Crystal record: MgCu2SiOTe3 (Cm)

MgCu2SiOTe3 was modelled from MgCu2SiSTe3 (Cm) by replacing S by O.

Method
Our DFT code relaxed the cell in HSE06, with our DFT code's soft PAW datasets, plane waves to 420 eV, Gaussian smearing of 0.1 eV. That geometry also served for mBEEF (VASP). A copy was also relaxed with r2SCAN (our DFT code) and the machine-learned potential MACE-MPA-0.

Computing times, on virtual CPUs of a shared AMD EPYC server
Method | k-points | One run
HSE06 (our DFT code) | 7×7×7 | 3.8 min on 8 CPUs
HSE06 (VASP) | 3×3×3 | not given
r2SCAN (our DFT code) | 7×7×7 | 4.1 min on 1 CPU
mBEEF (VASP) | 7×7×7 | not given
MACE-MPA-0 | n/a | under 1 s on 1 CPU
One run is the wall time to compute the 8-atom cell from scratch, at fixed geometry with those k-points, plus any analysis of its bands, orbitals and charges, which differs between methods. Semilocal runs correct the energies, forces and stresses of HSE06 (VASP) for a coarse k-mesh, and a single run's time leaves them out.

Spin-orbit coupling is left out of the properties listed below, though the crystal holds Te. mBEEF is a meta-GGA that was fitted to molecules, solids and adsorption together. mBEEF typically makes a semiconductor's gap 0.5 eV too narrow.

Properties
Property | Method and value
Band gap (eV) | HSE06 gives 0.75, r2SCAN gives 0.22, mBEEF gives 0.30
Formation energy (eV/atom) | HSE06 gives −0.662, r2SCAN gives −0.614, MACE-MPA-0 gives −0.595
Volume per atom (Å³) | HSE06 gives 22.83, r2SCAN gives 22.51, MACE-MPA-0 gives 23.42
Bulk modulus (GPa) | MACE-MPA-0 gives 37

In HSE06 the gap is indirect.

Stability
At 0 K, MACE-MPA-0 finds no imaginary vibration in a supercell of 64 atoms.

Structure
{"space_group": "Cm (No. 8)", "abc_angstrom": [8.25, 8.212, 6.671], "angles": [90, 126.09, 90], "sites": [["Mg", "2a", 0.6014, 0, 0.5939], ["Si", "2a", 0.9756, 0, 0.5525], ["O", "2a", 0.8883, 0, 0.7197], ["Cu", "4b", 0.4977, 0.288, 0.9942], ["Te", "2a", 0.3545, 0, 0.7906], ["Te", "4b", 0.376, 0.2591, 0.2673]]}